Relaxed structures from a DFT study of interstitial Na in WS2 (P63/mmc)

They can include metastable forms and reference structures, such as a clean host or a free molecule. Learned potentials proposed many of the starting structures, and made any amorphous part.

A periodic cell (NaS36W18, charge +1), relaxed in r2SCAN+rVV10:
55
Lattice="9.5115 0 0 4.7557 8.2372 0 0 0 12.4942" pbc="T T T"
S 1.631 0.947 1.714
S 4.758 0.929 1.671
S 7.885 0.947 1.714
S 3.179 3.664 1.67
S 6.337 3.664 1.669
S 9.513 3.665 1.66
S 4.758 6.361 1.715
S 7.926 6.414 1.66
S 11.1 6.413 1.661
W 3.187 1.843 3.246
W 6.321 1.844 3.247
W 9.509 1.841 3.24
W 4.755 4.556 3.247
W 7.924 4.577 3.221
W 11.094 4.577 3.221
W 6.347 7.319 3.24
W 9.509 7.323 3.221
W 12.67 7.318 3.241
S 1.592 0.923 4.794
S 4.758 0.91 4.8
S 7.925 0.923 4.795
S 3.164 3.671 4.8
S 6.352 3.671 4.801
S 9.513 3.673 4.783
S 4.758 6.408 4.795
S 7.934 6.408 4.783
S 11.091 6.408 4.784
S 3.176 1.83 7.704
S 6.333 1.829 7.705
S 9.509 1.83 7.692
S 4.754 4.565 7.705
S 7.915 4.566 7.687
S 11.103 4.566 7.687
S 6.342 7.315 7.693
S 9.508 7.327 7.688
S 12.675 7.314 7.693
W 1.597 0.919 9.246
W 7.92 0.918 9.247
W 9.512 3.68 9.241
W 4.758 6.396 9.247
W 7.945 6.393 9.241
W 11.08 6.394 9.241
W 4.758 0.914 9.267
W 3.173 3.66 9.267
W 6.343 3.66 9.267
S 3.167 1.824 10.827
S 6.34 1.824 10.828
S 9.509 1.875 10.773
S 4.753 4.572 10.828
S 7.93 4.573 10.819
S 11.088 4.573 10.817
S 6.382 7.291 10.774
S 9.509 7.309 10.817
S 12.636 7.291 10.773
Na 14.263 8.235 12.493

A periodic cell (NaS76W38, charge +1), relaxed in r2SCAN+rVV10:
115
Lattice="-11.0967 -8.2372 0 -12.6819 5.4914 0 -6.341 0 -12.4942" pbc="T T T"
S -23.785 -4.568 -10.906
S -20.612 -4.574 -10.893
S -17.436 -4.586 -10.886
S -14.259 -4.574 -10.895
S -25.362 -1.821 -10.893
S -22.192 -1.827 -10.91
S -19.021 -1.835 -10.906
S -15.851 -1.835 -10.911
S -12.674 -1.822 -10.911
S -9.499 -1.819 -10.887
S -23.77 0.924 -10.906
S -20.603 0.916 -10.894
S -17.442 0.914 -10.895
S -14.274 0.924 -10.911
S -11.098 0.927 -10.895
S -15.863 3.671 -10.886
S -15.807 -7.293 -10.819
S -7.97 0.945 -10.818
S -19.022 3.612 -10.817
W -14.267 -0.912 -9.354
W -17.437 -6.392 -9.293
W -14.237 -6.386 -9.305
W -25.363 -3.655 -9.335
W -22.197 -3.653 -9.344
W -19.024 -3.659 -9.335
W -15.848 -3.657 -9.338
W -12.676 -3.65 -9.346
W -23.772 -0.909 -9.344
W -20.609 -0.918 -9.344
W -17.434 -0.92 -9.345
W -11.098 -0.908 -9.338
W -7.935 -0.917 -9.292
W -22.191 1.834 -9.336
W -19.022 1.799 -9.304
W -15.854 1.83 -9.338
W -12.69 1.835 -9.346
W -9.54 1.851 -9.304
W -17.428 4.574 -9.293
S -20.617 -4.55 -7.765
S -17.434 -4.554 -7.763
S -11.096 -4.57 -7.783
S -14.253 -4.548 -7.768
S -25.338 -1.827 -7.766
S -22.192 -1.826 -7.784
S -19.02 -1.827 -7.783
S -15.845 -1.825 -7.786
S -12.685 -1.821 -7.787
S -9.527 -1.833 -7.763
S -20.621 0.898 -7.766
S -17.422 0.896 -7.767
S -14.268 0.913 -7.787
S -11.123 0.918 -7.767
S -15.837 3.653 -7.762
S -12.682 3.664 -7.783
S -15.835 -7.309 -7.742
S -7.941 0.929 -7.741
S -19.022 3.645 -7.741
S -11.097 -6.391 -4.753
S -22.178 -3.675 -4.753
S -14.285 4.563 -4.753
S -17.438 -6.41 -4.711
S -14.283 -6.399 -4.732
S -18.997 -3.664 -4.727
S -15.852 -3.659 -4.707
S -12.697 -3.641 -4.728
S -9.499 -3.644 -4.729
S -20.592 -0.913 -4.732
S -17.434 -0.925 -4.707
S -14.275 -0.921 -4.708
S -11.099 -0.919 -4.711
S -7.928 -0.919 -4.711
S -4.782 -0.918 -4.729
S -19.024 1.824 -4.712
S -15.866 1.802 -4.727
S -12.686 1.808 -4.732
S -9.502 1.804 -4.729
W -12.692 -7.319 -3.202
W -20.58 -4.597 -3.19
W -14.265 -4.576 -3.157
W -7.929 -4.579 -3.159
W -11.097 -4.545 -3.19
W -22.185 -1.829 -3.202
W -19.022 -1.838 -3.156
W -6.348 -1.836 -3.151
W -14.272 0.912 -3.157
W -11.096 0.913 -3.159
W -7.922 0.907 -3.15
W -4.756 0.909 -3.159
W -15.883 3.64 -3.19
W -12.683 3.646 -3.202
W -17.43 -4.581 -3.148
W -15.853 -1.834 -3.14
W -12.686 -1.826 -3.149
W -9.511 -1.828 -3.15
W -17.444 0.904 -3.149
S -11.097 -6.358 -1.677
S -22.15 -3.691 -1.676
S -14.313 4.546 -1.677
S -14.256 -6.417 -1.608
S -19.022 -3.672 -1.599
S -15.845 -3.669 -1.583
S -12.678 -3.66 -1.6
S -9.517 -3.661 -1.601
S -6.349 -3.67 -1.588
S -20.621 -0.926 -1.608
S -17.446 -0.924 -1.583
S -14.268 -0.911 -1.584
S -11.098 -0.911 -1.588
S -7.927 -0.919 -1.584
S -4.758 -0.925 -1.601
S -15.86 1.828 -1.6
S -12.683 1.84 -1.608
S -9.508 1.828 -1.601
S -6.334 1.822 -1.588
Na -0.003 0 -0.001

A periodic cell (NaS36W18, charge +1), relaxed in HSE06:
55
Lattice="9.5115 0 0 4.7557 8.2372 0 0 0 12.4942" pbc="T T T"
S 1.628 0.945 1.723
S 4.758 0.928 1.684
S 7.886 0.945 1.723
S 3.179 3.663 1.684
S 6.337 3.663 1.682
S 9.513 3.664 1.673
S 4.757 6.363 1.724
S 7.926 6.413 1.673
S 11.1 6.413 1.674
W 3.184 1.841 3.245
W 6.322 1.842 3.246
W 9.508 1.839 3.239
W 4.754 4.557 3.246
W 7.923 4.577 3.221
W 11.093 4.576 3.221
W 6.345 7.318 3.239
W 9.507 7.322 3.221
W 12.67 7.318 3.24
S 1.591 0.923 4.78
S 4.757 0.91 4.786
S 7.924 0.922 4.781
S 3.163 3.671 4.786
S 6.352 3.671 4.787
S 9.512 3.672 4.769
S 4.757 6.407 4.782
S 7.933 6.408 4.77
S 11.091 6.407 4.77
S 3.176 1.83 7.717
S 6.334 1.829 7.718
S 9.51 1.83 7.706
S 4.754 4.565 7.718
S 7.915 4.566 7.701
S 11.103 4.566 7.701
S 6.343 7.315 7.706
S 9.509 7.327 7.702
S 12.676 7.315 7.707
W 1.597 0.92 9.247
W 7.922 0.919 9.248
W 9.513 3.68 9.242
W 4.759 6.398 9.248
W 7.945 6.395 9.242
W 11.083 6.396 9.242
W 4.76 0.915 9.267
W 3.174 3.661 9.267
W 6.344 3.661 9.267
S 3.167 1.824 10.813
S 6.341 1.824 10.814
S 9.51 1.873 10.764
S 4.754 4.573 10.814
S 7.93 4.574 10.805
S 11.088 4.574 10.804
S 6.38 7.293 10.765
S 9.509 7.309 10.803
S 12.638 7.293 10.764
Na 14.264 8.235 12.492

A periodic cell (NaS36W18, net moment 1 μB), relaxed in HSE06:
55
Lattice="9.5115 0 0 4.7557 8.2372 0 0 0 12.4942" pbc="T T T"
S 1.633 0.942 1.724
S 4.757 0.925 1.689
S 7.88 0.948 1.719
S 3.17 3.664 1.679
S 6.345 3.663 1.674
S 9.512 3.662 1.677
S 4.756 6.357 1.73
S 7.92 6.413 1.671
S 11.104 6.412 1.674
W 9.508 1.832 3.243
W 3.182 1.854 3.249
W 6.326 1.857 3.25
W 4.757 4.536 3.249
W 7.92 4.585 3.225
W 11.095 4.582 3.226
W 6.349 7.321 3.245
W 9.506 7.311 3.224
W 12.666 7.33 3.244
S 1.597 0.922 4.788
S 4.757 0.907 4.792
S 7.918 0.928 4.792
S 3.157 3.672 4.798
S 6.36 3.673 4.802
S 9.512 3.669 4.776
S 4.756 6.398 4.785
S 7.929 6.409 4.781
S 11.096 6.409 4.779
S 3.17 1.829 7.708
S 6.338 1.829 7.707
S 9.511 1.839 7.702
S 4.755 4.568 7.712
S 7.906 4.565 7.686
S 11.11 4.565 7.69
S 6.348 7.309 7.695
S 9.51 7.33 7.696
S 12.669 7.315 7.7
W 1.601 0.907 9.243
W 7.918 0.917 9.242
W 9.51 3.701 9.239
W 4.759 6.405 9.244
W 7.941 6.381 9.238
W 11.085 6.383 9.239
W 4.761 0.926 9.263
W 3.171 3.656 9.262
W 6.347 3.652 9.263
S 3.163 1.825 10.813
S 6.347 1.824 10.816
S 9.512 1.88 10.757
S 4.755 4.575 10.81
S 7.921 4.574 10.814
S 11.096 4.573 10.809
S 6.387 7.289 10.768
S 9.51 7.312 10.799
S 12.633 7.295 10.763
Na 9.51 -0.001 12.491

A periodic cell (NaS36W18, charge +1), relaxed in DD-RSH-CAM:
55
Lattice="9.5115 0 0 4.7557 8.2372 0 0 0 12.4942" pbc="T T T"
S 1.63 0.946 1.725
S 4.758 0.928 1.682
S 7.884 0.946 1.726
S 3.178 3.663 1.682
S 6.336 3.663 1.68
S 9.512 3.665 1.672
S 4.757 6.36 1.727
S 7.926 6.413 1.672
S 11.099 6.413 1.672
W 3.187 1.843 3.247
W 6.322 1.844 3.247
W 9.51 1.841 3.24
W 4.755 4.556 3.247
W 7.924 4.578 3.221
W 11.095 4.577 3.221
W 6.347 7.319 3.24
W 9.509 7.324 3.221
W 12.671 7.318 3.241
S 1.591 0.922 4.782
S 4.757 0.91 4.788
S 7.924 0.922 4.783
S 3.163 3.67 4.789
S 6.351 3.671 4.789
S 9.512 3.672 4.771
S 4.757 6.407 4.783
S 7.933 6.408 4.771
S 11.09 6.407 4.772
S 3.177 1.831 7.715
S 6.334 1.83 7.716
S 9.51 1.83 7.704
S 4.755 4.565 7.716
S 7.916 4.567 7.699
S 11.104 4.566 7.699
S 6.343 7.315 7.705
S 9.509 7.327 7.699
S 12.676 7.315 7.705
W 1.596 0.919 9.246
W 7.919 0.918 9.247
W 9.511 3.68 9.241
W 4.757 6.396 9.247
W 7.945 6.393 9.241
W 11.079 6.394 9.241
W 4.758 0.914 9.267
W 3.172 3.66 9.267
W 6.343 3.66 9.267
S 3.168 1.825 10.815
S 6.341 1.824 10.816
S 9.51 1.876 10.761
S 4.754 4.573 10.816
S 7.93 4.574 10.808
S 11.088 4.574 10.806
S 6.383 7.292 10.762
S 9.509 7.309 10.805
S 12.637 7.291 10.761
Na 14.263 8.235 12.493

A periodic cell (NaS36W18, net moment 1 μB), relaxed in DD-RSH-CAM:
55
Lattice="9.5115 0 0 4.7557 8.2372 0 0 0 12.4942" pbc="T T T"
S 1.634 0.943 1.72
S 4.757 0.925 1.684
S 7.88 0.948 1.716
S 3.171 3.664 1.674
S 6.345 3.663 1.669
S 9.512 3.662 1.673
S 4.756 6.357 1.727
S 7.92 6.413 1.667
S 11.105 6.412 1.669
W 9.508 1.832 3.241
W 3.182 1.854 3.247
W 6.326 1.857 3.247
W 4.757 4.537 3.246
W 7.92 4.585 3.222
W 11.095 4.582 3.223
W 6.349 7.321 3.243
W 9.506 7.311 3.222
W 12.666 7.33 3.242
S 1.598 0.923 4.788
S 4.758 0.908 4.792
S 7.919 0.928 4.793
S 3.157 3.673 4.798
S 6.361 3.673 4.802
S 9.512 3.67 4.776
S 4.756 6.399 4.786
S 7.929 6.409 4.781
S 11.097 6.409 4.779
S 3.17 1.828 7.708
S 6.337 1.828 7.707
S 9.511 1.838 7.702
S 4.755 4.567 7.712
S 7.906 4.564 7.686
S 11.109 4.564 7.69
S 6.348 7.309 7.695
S 9.509 7.33 7.695
S 12.669 7.314 7.699
W 1.601 0.907 9.245
W 7.918 0.917 9.245
W 9.51 3.7 9.242
W 4.759 6.405 9.246
W 7.941 6.381 9.24
W 11.084 6.383 9.241
W 4.761 0.926 9.266
W 3.171 3.656 9.264
W 6.347 3.652 9.266
S 3.162 1.825 10.818
S 6.346 1.824 10.821
S 9.511 1.88 10.761
S 4.754 4.575 10.815
S 7.921 4.574 10.818
S 11.096 4.573 10.814
S 6.387 7.289 10.772
S 9.51 7.312 10.804
S 12.633 7.295 10.767
Na 9.51 -0.001 12.491
